Monoclinic ScBiNi2O6 from first principles

The starting structure is that of CoBi2MnO6 (C2), with Co replaced by Ni, Mn replaced by Ni, and the Bi on one of its sites replaced by Sc.

Method
VASP relaxed the atoms and the lattice in PBE+U, with PBE PAW potentials (O, Sc_sv, Ni_pv, Bi), a 520 eV cutoff, Gaussian smearing of 0.05 eV, U = 6.2 eV on Ni d and 5×5×3 k-points along the computed cell's own vectors. r2SCAN was run once at that geometry, with no U, from the same starting spins. The spins are collinear and spin–orbit coupling is left out, so no moment has an orbital part. An atom's moment is the part within a sphere round it, so the atoms' moments needn't add up to the cell's. In a test, such moments on V to Ni lay typically 0.2 to 0.4 μB from measured ordered moments. In a test, a search of spin orders like the one below ended with antiparallel spins for three in four known antiferromagnets, and with parallel ones for seven in eight ferromagnets.

Computing times, on virtual CPUs of a shared server
Method | k-points | Work | Runs | Total CPU time
PBE+U (VASP) | 5×5×3 | 1 cell of 20 atoms, relaxed | 33 | 21 h
r2SCAN (VASP) | 5×5×3 | 1 cell of 20 atoms, fixed geometry | 1 | 76 min
A total includes any relaxation, mostly from another method's geometry, and further runs for band edges, spin states, other properties or references, whose cells and meshes can differ.

In a metal, r2SCAN tends to overstate moments. The PBE+U formation energy is against the pure elements, each relaxed by the same method but with no U on Ni. It includes the fitted corrections of Wang et al. (2021) that the Materials Project uses: −0.687 eV for each O and −2.541 eV for each Ni. In a test on known compounds, such values lay typically 0.05 eV per atom from measured enthalpies, and over 0.18 in one case of ten. It doesn't show whether the crystal is stable against other compounds.

Structure
The crystal is monoclinic, C2 (No. 5), with a = 9.881 Å, b = 5.466 Å, c = 9.238 Å, β = 113.8°. These and the sites are of the conventional cell, and the computed one has 20 atoms.

Element | Site | Position | Spin moment in PBE+U (μB) | Spin moment in r2SCAN (μB)
O | 4c | 0.1844, 0.8311, 0.1424 | −0.01 | −0.01
O | 4c | 0.3218, 0.1772, 0.3895 | 0.02 | 0.03
O | 4c | 0.1609, 0.3111, 0.0465 | 0.00 | 0.02
O | 4c | 0.4362, 0.4753, 0.1933 | 0.00 | 0.01
O | 4c | 0.1482, 0.1712, 0.5524 | −0.01 | −0.02
O | 4c | 0.0528, 0.5215, 0.2979 | 0.00 | 0.00
Sc | 4c | 0.3419, 0.0662, 0.1141 | 0.00 | 0.00
Ni | 4c | 0.2507, 0.4864, 0.2472 | −1.73 | −1.52
Ni | 2a | 0, 0.0518, 0 | 1.77 | 1.64
Ni | 2b | 0, 0.4467, 1/2 | 1.75 | 1.58
Bi | 4c | 0.3531, 0.3960, 0.6298 | 0.00 | 0.00

Results
Net spin moment of the 20-atom cell: PBE+U gives 0.03 μB, r2SCAN gives 0.22 μB
Formation energy: PBE+U gives −1.845 eV/atom
Volume: PBE+U gives 11.41 Å³ per atom

In PBE+U the state given has antiparallel spins that cancel, and no gap or one of under 0.1 eV. Its spins started with sizes of 3 μB on Ni. The crystal was first relaxed from a start with parallel spins, and two other patterns of signs were then tried at that geometry. The lower lay 24 meV per atom of Ni below the first state, so it was relaxed in its turn and is the one given. The first had parallel spins, with a net moment of 7.97 μB for this cell. An order that wasn't tried may lie lower. The relaxation kept the symmetry of the atoms and their starting spins. Any distortions of under 0.02 Å were then averaged out.